Ba3Sn2TiO9 (P4/mmm)

Ba3Sn2TiO9 was built from Ba3Zr2TiO9 (P4/mmm; itself made from BaZrO3 by substitution) by replacing Zr by Sn.

Method
Structure relaxed by r2SCAN in the program VASP. Also run on that structure: the hybrid HSE06 (VASP). Relaxed separately: PBEsol (GPAW) and the machine-learned potential MACE-MPA-0.

Computing times, on virtual CPUs of a shared Intel Xeon server
Method | k-points | One run
r2SCAN (VASP) | 6×6×2 | not given
r2SCAN (GPAW) | 6×6×2 | 26 min on 8 CPUs
PBEsol (GPAW) | 6×6×2 | 3.4 min on 6 CPUs
mBJ (VASP) | 6×6×2 | not given
HSE06 (VASP) | 4×4×1 | not given
MACE-MPA-0 | n/a | under 1 s on 1 CPU
One run is the wall time to compute the 15-atom cell from scratch, at fixed geometry with those k-points, plus any analysis of its bands, orbitals and charges, which differs between methods.

A machine-learned potential finds that this structure, once disturbed, distorts and gains at least 10 meV per atom.

Structure
Tetragonal, P4/mmm (No. 123), with a = 4.096 Å, c = 12.247 Å
O 4i (0, 1/2, 0.1699), 2h (1/2, 1/2, 0.3408), 1c (1/2, 1/2, 0), 2e (0, 1/2, 1/2)
Ti 1d (1/2, 1/2, 1/2)
Sn 2h (1/2, 1/2, 0.1698)
Ba 2g (0, 0, 0.3398), 1a (0, 0, 0)

Ti has 6 O at 1.95 to 2.05 Å; Sn has 6 O at 2.05 to 2.09 Å.

Stability
At 0 K, MACE-MPA-0 finds it unstable, with imaginary vibration at the zone centre (down to 277i cm⁻¹).

Properties
Band gap (eV): r2SCAN gives 2.15, HSE06 gives 2.96, PBEsol gives 1.56
Formation energy (eV/atom): r2SCAN gives −2.813, PBEsol gives −2.592, MACE-MPA-0 gives −2.615
Volume per atom (Å³): r2SCAN gives 13.70, PBEsol gives 13.56, MACE-MPA-0 gives 14.11
Bulk modulus (GPa): MACE-MPA-0 gives 141
Harmonic-mean electron mass (m_e): r2SCAN gives 0.269, PBEsol gives 0.252
Harmonic-mean hole mass (m_e): r2SCAN gives 1.81, PBEsol gives 1.39

In r2SCAN the gap is indirect; the valence edge is mainly O p; the conduction edge is mainly Sn s.